Relaxed structures: CsNbP2O8

One point defect at a time was put into CsNbP2O8: P interstitial; H interstitial; Cu interstitial. The perfect cell has 36 atoms. Its lattice was held, and the atoms relaxed.

CsNbP2O8 (C2/m), relaxed in PBEsol:
{"group": "C2/m", "cell": {"a": 8.811, "b": 5.259, "c": 8.808, "beta": 92.91}, "sites": [["Cs", "2a", 0, 0, 0], ["Nb", "2c", 0, 0, 0.5], ["O", "4i", 0.1779, 0.5, 0.1407], ["O", "4i", 0.2063, 0, 0.5872], ["O", "8j", 0.0532, 0.2631, 0.3526], ["P", "4i", 0.1466, 0.5, 0.3049]]}

A neutral P interstitial in CsNbP2O8 (C2/m), 36-atom cell, spin-polarized, relaxed in PBEsol:
37
Lattice="-0.474 0 8.7952 8.8111 0 0.0266 -4.4055 7.8878 -0.0133" pbc="T T T"
Cs 0.226 0.215 0.076
Cs 4.632 2.415 0.09
Cs -0.218 5.259 0.077
O 1.614 2.731 1.221
O 5.763 5.264 1.167
O 1.622 7.786 1.222
P 5.479 5.26 2.631
P 1.231 2.648 2.659
P 1.233 7.867 2.659
O 4.768 1.24 2.976
O 0.362 1.386 2.965
O 0.382 3.872 3.123
O 4.683 4.011 3.096
O 4.679 6.503 3.103
O 0.383 6.641 3.117
O -2.023 5.26 3.466
O 2.432 2.567 3.647
O 6.836 0.059 3.664
Nb -0.316 5.259 4.328
Nb -0.157 0.069 4.352
Nb 4.251 2.56 4.361
O 1.598 0.002 5.147
O 6.005 2.628 5.157
O 1.558 5.259 5.322
O 3.756 1.139 5.64
O -0.648 1.493 5.627
O -0.801 3.955 5.725
O -0.8 6.566 5.722
O 3.591 3.801 5.798
O 3.589 6.719 5.805
P -1.568 2.651 6.09
P -1.567 7.868 6.091
P 2.158 3.984 6.394
P 2.155 6.53 6.399
O 2.403 5.255 7.462
O 2.487 0.044 7.551
O 6.888 2.586 7.563

A neutral H interstitial in CsNbP2O8 (C2/m), 36-atom cell, spin-polarized, relaxed in PBEsol:
37
Lattice="-0.474 0 8.7952 8.8111 0 0.0266 -4.4055 7.8878 -0.0133" pbc="T T T"
O 5.664 5.259 1.1
O 1.585 2.655 1.203
O 1.585 7.862 1.203
P 1.178 2.639 2.638
P 5.454 5.259 2.583
P 1.178 7.878 2.638
O 4.709 1.233 3.005
O 0.304 1.396 2.992
O 0.34 3.89 3.027
O 0.34 6.627 3.027
O 4.675 4.006 3.06
O 4.675 6.511 3.06
O -2.013 5.259 3.384
O 6.787 0.023 3.647
O 2.381 2.606 3.634
Nb -0.227 0.045 4.338
Nb -0.31 5.259 4.289
Nb 4.178 2.584 4.352
O 1.534 0.03 5.123
O 5.939 2.599 5.137
O 1.504 5.259 5.197
O -0.833 3.905 5.623
O -0.833 6.612 5.623
O 3.648 1.22 5.702
O -0.757 1.409 5.689
O 3.636 3.995 5.737
O 3.636 6.522 5.737
P 2.811 5.259 5.969
P -1.627 2.641 6.059
P -1.627 7.877 6.059
O 6.823 2.669 7.534
O 2.387 5.259 7.516
O -1.988 7.848 7.508
H 3.156 5.259 8.124
Cs -0.377 0.311 8.775
Cs 4.029 2.318 8.789
Cs -0.703 5.259 8.785

A neutral H interstitial in CsNbP2O8 (C2/m), 36-atom cell, spin-polarized, relaxed in r2SCAN:
37
Lattice="-0.5169 0 8.8477 8.7367 0 -0.0202 -4.3684 7.8896 0.0101" pbc="T T T"
O 5.635 5.26 1.122
O 1.565 2.68 1.257
O 1.565 7.839 1.257
P 5.362 5.26 2.585
P 1.124 2.644 2.674
P 1.124 7.875 2.674
O 4.617 1.225 2.982
O 0.248 1.405 2.993
O 0.273 3.886 3.048
O 4.572 4.013 3.03
O 4.572 6.506 3.03
O 0.273 6.633 3.048
O -2.065 5.26 3.484
O 6.662 0.018 3.688
O 2.294 2.612 3.699
Nb -0.337 5.26 4.324
Nb -0.248 0.044 4.363
Nb 4.121 2.586 4.352
O 1.547 0.016 5.082
O 5.915 2.614 5.072
O 1.516 5.26 5.157
O 3.63 1.209 5.722
O -0.738 1.421 5.732
O -0.806 3.905 5.678
O -0.806 6.614 5.678
O 3.617 4.003 5.765
O 3.617 6.516 5.765
P 2.79 5.26 5.969
P -1.616 2.643 6.08
P -1.616 7.876 6.08
O 6.719 2.671 7.488
O 2.317 5.26 7.497
O -2.018 7.849 7.508
H 3.053 5.26 8.124
Cs -0.425 0.285 8.83
Cs 3.944 2.345 8.82
Cs -0.719 5.26 8.838

A neutral Cu interstitial in CsNbP2O8 (C2/m), 36-atom cell, spin-polarized, relaxed in PBEsol:
{"group": "P-1", "cell": {"a": 8.808, "b": 8.811, "c": 9.035, "alpha": 60.82, "beta": 88.58, "gamma": 87.09}, "sites": [["Cs", "1e", 0.5, 0.5, 0], ["Cs", "2i", 0.4982, 0.1967, 0.6045], ["Cu", "1d", 0.5, 0, 0], ["Nb", "1c", 0, 0.5, 0], ["Nb", "2i", 0.0018, 0.1695, 0.6615], ["O", "2i", 0.082, 0.6228, 0.3406], ["O", "2i", 0.0853, 0.9608, 0.6653], ["O", "2i", 0.1034, 0.2936, 0.0041], ["O", "2i", 0.1439, 0.6425, 0.8215], ["O", "2i", 0.1447, 0.9691, 0.1536], ["O", "2i", 0.1508, 0.4811, 0.1668], ["O", "2i", 0.1522, 0.3061, 0.4826], ["O", "2i", 0.1561, 0.8027, 0.5058], ["O", "2i", 0.1562, 0.1392, 0.8348], ["O", "2i", 0.3574, 0.5224, 0.3308], ["O", "2i", 0.3583, 0.8444, 0.6762], ["O", "2i", 0.3648, 0.1599, 0.0084], ["P", "2i", 0.1932, 0.14, 0.0002], ["P", "2i", 0.1939, 0.4848, 0.3307], ["P", "2i", 0.1941, 0.8145, 0.667]]}

A neutral Cu interstitial in CsNbP2O8 (C2/m), 36-atom cell, spin-polarized, relaxed in r2SCAN:
{"group": "P-1", "cell": {"a": 8.737, "b": 8.863, "c": 9.018, "alpha": 88.32, "beta": 61.03, "gamma": 86.52}, "sites": [["Cs", "1b", 0, 0, 0.5], ["Cs", "2i", 0.3036, 0.0016, 0.8951], ["Cu", "1f", 0.5, 0, 0.5], ["Nb", "1g", 0, 0.5, 0.5], ["Nb", "2i", 0.3307, 0.4982, 0.8381], ["O", "2i", 0.024, 0.3488, 0.3334], ["O", "2i", 0.025, 0.8508, 0.8285], ["O", "2i", 0.1181, 0.575, 0.8389], ["O", "2i", 0.1372, 0.6441, 0.3215], ["O", "2i", 0.1977, 0.3462, 0.019], ["O", "2i", 0.2115, 0.4029, 0.4958], ["O", "2i", 0.2973, 0.6577, 0.0074], ["O", "2i", 0.3394, 0.1397, 0.4922], ["O", "2i", 0.3446, 0.8516, 0.1789], ["O", "2i", 0.3666, 0.3421, 0.664], ["O", "2i", 0.4548, 0.578, 0.1664], ["O", "2i", 0.4642, 0.6477, 0.6534], ["P", "2i", 0.018, 0.3091, 0.1699], ["P", "2i", 0.3112, 0.6911, 0.1676], ["P", "2i", 0.3639, 0.308, 0.4996]]}
